Crystal record: ScSb2 (Cmce)

This crystal was modelled from LaSb2 (Cmce) by replacing La by Sc.

The DFT code relaxed the cell in PBE, with the DFT code's soft PAW datasets, plane waves to 420 eV, Gaussian smearing of 0.1 eV. That geometry also served for r2SCAN+SOC. A copy was also relaxed with the machine-learned potential PET-MAD-S 1.6.

Computing times, on virtual CPUs of a shared Intel Xeon (Granite Rapids) server
Method | k-points | One run
PBE | 7×7×2 | 2.7 min on 1 CPU
r2SCAN+SOC | 7×7×2 | 4.8 min on 4 CPUs
PET-MAD-S 1.6 | n/a | under 1 s on 1 CPU
One run is the wall time to compute the 12-atom cell from scratch, at fixed geometry with those k-points, plus any analysis of its bands, orbitals and charges, which differs between methods.

The density of states is a broadened average over interpolated bands, and can be 20% or more from the value at the Fermi level itself. PBE: This metal's shear constants change too much with the k-mesh or smearing to give.

{"space_group": "Cmce (No. 64)", "abc_angstrom": [6.06, 5.957, 16.861], "angles": [90, 90, 90], "sites": [["Sb", "8f", 0, 0.1562, 0.0657], ["Sb", "8e", 0.25, 0.3914, 0.25], ["Sc", "8f", 0, 0.1614, 0.3886]]}

At 0 K, PBE finds no imaginary vibration at the zone centre.

Formation energy (eV/atom): PBE gives −0.539, PET-MAD-S 1.6 gives −0.634
Volume per atom (Å³): PBE gives 25.36, PET-MAD-S 1.6 gives 24.97
Bulk modulus (GPa): PBE gives 63, PET-MAD-S 1.6 gives 64
Density of states within 0.4 eV of E_F (states/eV per atom): PBE gives 0.43, r2SCAN+SOC gives 0.37
Highest phonon at Γ (cm⁻¹): PBE gives 187, PET-MAD-S 1.6 gives 195

It has no band gap in PBE, and the states at the Fermi level are mainly Sb p and Sc d.